Magnetic moments of Rb4MgFe3F12 (C222)

The starting structure is that of K4MgCu3F12 (Cmmm), with Cu replaced by Fe, and K replaced by Rb.

VASP relaxed the atoms and the lattice in PBE+U, with PBE PAW potentials (F, Mg, Fe_pv, Rb_sv), a 520 eV cutoff, Gaussian smearing of 0.05 eV, U = 5.3 eV on Fe d and 3×3×6 k-points along the computed cell's own vectors. r2SCAN was run once at that geometry, with no U, from the same starting spins. The spins are collinear and spin–orbit coupling is left out, so no moment has an orbital part. An atom's moment is the part within a sphere round it, so the atoms' moments needn't add up to the cell's. In a test, such moments on V to Ni lay typically 0.2 to 0.4 μB from measured ordered moments. In a test, a search of spin orders like the one below ended with antiparallel spins for three in four known antiferromagnets, and with parallel ones for seven in eight ferromagnets.

Computing times, on virtual CPUs of a shared Intel Xeon server
Method | k-points | Work | Runs | Total CPU time
PBE+U (VASP) | 3×3×6 | 1 cell of 20 atoms, relaxed | 19 | 46 h
r2SCAN (VASP) | 3×3×6 | 1 cell of 20 atoms, fixed geometry | 1 | 5.4 h
A total includes any relaxation, mostly from another method's geometry, and further runs for band edges, spin states, other properties or references, whose cells and meshes can differ.

The PBE+U formation energy is against the pure elements, each relaxed by the same method but with no U on Fe. It includes the fitted corrections of Wang et al. (2021) that the Materials Project uses: −0.462 eV for each F and −2.256 eV for each Fe. In a test on known compounds, such values lay typically 0.05 eV per atom from measured enthalpies, and over 0.18 in one case of ten. It doesn't show whether the crystal is stable against other compounds.

The crystal is orthorhombic (C222). Its 20-atom cell in extended XYZ format, in Å:
20
Lattice="4.2109 -8.4278 0 4.2109 8.4278 0 0 0 4.2214" pbc="T T T"
F 2.028 -0.008 4.214
F 2.107 4.206 0.059
F 6.397 -0.008 4.214
F 6.318 4.206 4.147
F 4.213 -2.075 4.214
F 4.213 2.059 4.214
F 4.213 6.38 4.214
F 4.213 -6.396 4.214
F 4.213 -0.008 2.103
F 4.213 4.214 2.103
F 4.213 8.42 2.103
F 4.213 -4.229 2.103
Mg 4.213 8.42 4.214
Fe 4.213 -4.247 4.214
Fe 4.213 -0.008 4.214
Fe 4.213 4.231 4.214
Rb 6.328 -2.074 2.125
Rb 6.328 2.058 2.081
Rb 2.097 -2.074 2.081
Rb 2.097 2.058 2.125

Spin moments in μB, in the same order of atoms:
PBE+U: 0.02 0.04 0.02 0.04 0.04 0.04 0.02 0.02 0.03 0.04 0.00 0.04 0.00 3.80 3.79 3.80 0.00 0.00 0.00 0.00
r2SCAN: 0.02 0.06 0.02 0.06 0.06 0.06 0.03 0.03 0.05 0.07 0.00 0.06 0.00 3.72 3.71 3.72 0.00 0.00 0.00 0.00

Net spin moment of the 20-atom cell: PBE+U gives 12.00 μB, r2SCAN gives 12.00 μB
Formation energy: PBE+U gives −2.977 eV/atom
Volume: PBE+U gives 14.98 Å³ per atom

In PBE+U the state given has parallel spins, and a gap at the computed k-points. Its spins started with sizes of 5 μB on Fe. The crystal was first relaxed from a start with parallel spins, and two other patterns of signs were then tried at that geometry. The first state was taken further. The nearest other had antiparallel spins that don't cancel, with a net moment of 4.00 μB for this cell, and lay within 1 meV per atom of Fe of it, above or below. So small a difference leaves the true order open. While the symmetry was kept, the lowest of these states had partly filled d levels and no gap. So it was relaxed again with no symmetry, which lets the d orbitals fill otherwise. That lowered it by 56 meV per atom, and gave the structure and values here. The orders weren't compared again. Any distortions of under 0.02 Å were then averaged out. The crystal started in the space group Cmmm and ended in C222. That change may belong to this one state at 0 K, and need not be seen in a sample.